Relaxed structures: InBP2

Films of InBP2 with (11-20) faces were cut to different thicknesses. Each has the bulk's composition, and bare surfaces. Indices refer to the conventional cell of the ordered crystal (R3m). The in-plane lattice was held at the bulk's, and all atoms relaxed.

The (11-20) surface of InBP2 (R3m), 5.5 Å film, relaxed in PBE (VASP):
12
Lattice="6.657 -0.0001 0 -2.0373 6.0448 0 0 0 16.6827" pbc="T T F"
P 3.79 2.676 6.157
In 3.33 0.216 6.44
P -0.919 4.964 7.223
B 5.242 3.033 7.366
P -0.121 1.944 8.341
In 2.367 2.771 8.341
P 2.643 5.299 8.341
B 4.426 5.985 8.341
B 5.242 3.033 9.317
P -0.919 4.964 9.46
In 3.33 0.216 10.243
P 3.79 2.676 10.526
